Relaxed structures: In5AlPSb5

One point defect at a time was put into In5AlPSb5: Al-on-In antisite (site 1 of 5); Sb vacancy (site 2 of 5). The perfect cell has 36 atoms. Its lattice was held, and the atoms relaxed.

In5AlPSb5 (P1), relaxed in PBEsol:
36
Lattice="-2.064 -4.5019 8.7526 -7.6859 -2.2509 -8.7398 9.7499 -6.7528 -0.0128" pbc="T T T"
In -1.635 -6.753 -7.182
In -4.892 -4.501 -5.828
P -3.557 -6.752 -5.478
In 1.094 -9.003 -4.403
Sb 2.694 -6.752 -4.056
Sb -7.056 -4.501 -4.043
In -2.607 -6.753 -3.06
In -2.607 -2.251 -3.06
Sb -0.993 -9.004 -2.519
Sb -0.993 -4.502 -2.519
In 3.502 -6.754 -1.409
In -6.248 -4.503 -1.396
Sb 5.113 -9.005 -1.091
Sb -4.637 -6.754 -1.078
Sb 5.113 -4.503 -1.091
Al -0.059 -9.005 0.014
Al 9.691 -6.754 0.001
Al -0.059 -4.503 0.014
Sb 1.388 -11.256 0.42
Sb 1.388 -6.754 0.42
Sb 1.388 -2.252 0.42
In 6.051 -9.004 1.558
In -3.699 -6.753 1.571
Sb -2.058 -9.003 1.783
Sb 7.692 -6.753 1.77
Sb -2.058 -4.502 1.783
In 2.794 -11.254 2.912
In 2.794 -6.752 2.912
P 4.128 -9.003 3.262
P -5.621 -6.752 3.275
In -0.97 -9.003 4.35
In -0.97 -4.501 4.35
Sb 0.63 -6.752 4.696
In 5.079 -9.004 5.679
Sb -3.057 -4.502 6.233
In 1.438 -6.754 7.344

A neutral Al-on-In antisite (site 1 of 5) in In5AlPSb5 (P1), 36-atom cell, relaxed in PBEsol:
36
Lattice="-2.064 -4.5019 8.7526 -7.6859 -2.2509 -8.7398 9.7499 -6.7528 -0.0128" pbc="T T T"
In -1.623 -6.734 -7.157
In -4.865 -4.494 -5.847
P -3.557 -6.753 -5.453
In 1.107 -9.012 -4.392
Sb 2.706 -6.746 -4.088
Sb -7.032 -4.514 -4.049
In -2.58 -2.251 -3.1
In -2.629 -6.753 -3.017
Sb -0.995 -9.002 -2.516
Sb -0.985 -4.51 -2.521
In 3.496 -6.747 -1.429
In -6.242 -4.52 -1.386
Sb 5.118 -9.002 -1.133
Sb 5.119 -4.505 -1.075
Sb -4.607 -6.753 -0.945
Al -0.099 -8.986 0.033
Al 9.689 -6.753 0.006
Al -0.096 -4.524 0.031
Sb 1.369 -11.239 0.415
Sb 1.389 -6.755 0.416
Sb 1.365 -2.268 0.425
In 6.057 -9.023 1.529
Al -3.727 -6.753 1.595
Sb -2.136 -8.897 1.783
Sb 7.692 -6.758 1.78
Sb -2.14 -4.604 1.77
In 2.823 -11.261 2.882
In 2.793 -6.752 2.914
P 4.138 -9.001 3.248
P -5.53 -6.751 3.189
In -0.968 -8.988 4.329
In -0.974 -4.505 4.315
Sb 0.644 -6.742 4.721
In 5.076 -9.004 5.675
Sb -3.044 -4.496 6.227
In 1.45 -6.743 7.377

A neutral Sb vacancy (site 2 of 5) in In5AlPSb5 (P1), 36-atom cell, relaxed in PBEsol:
35
Lattice="-2.064 -4.5019 8.7526 -7.6859 -2.2509 -8.7398 9.7499 -6.7528 -0.0128" pbc="T T T"
In -1.555 -6.763 -7.162
In -4.975 -4.502 -5.666
P -3.538 -6.734 -5.483
In 1.193 -9.074 -4.408
Sb 2.816 -6.757 -4.295
Sb -6.956 -4.508 -3.474
In -2.758 -6.693 -2.995
In -2.753 -2.332 -3.03
Sb -0.976 -8.919 -2.577
Sb -0.978 -4.512 -2.553
In 3.629 -6.814 -1.573
Sb 4.81 -9.359 -1.163
Sb -4.934 -6.388 -1.083
In 2.134 -11.283 -0.29
Al 0.141 -9.031 -0.144
Al -9.63 -6.709 -0.118
Al -0.041 -4.515 -0.015
Sb 1.508 -6.734 0.315
Sb 1.431 -2.265 0.468
In 6.094 -8.968 1.371
In -3.682 -6.779 1.463
Sb -1.905 -9.02 1.638
Sb 7.874 -6.745 1.685
Sb -2.014 -4.492 1.791
In 2.972 -11.224 2.604
In 2.832 -6.75 2.884
P 4.259 -8.94 3.195
P -5.576 -6.806 3.234
In -0.946 -9.012 4.288
In -0.912 -4.439 4.394
Sb 0.668 -6.749 4.722
In 5.168 -8.986 5.637
Sb -3.089 -4.582 6.199
In 1.553 -6.695 7.404
Sb 3.134 -9.019 7.636
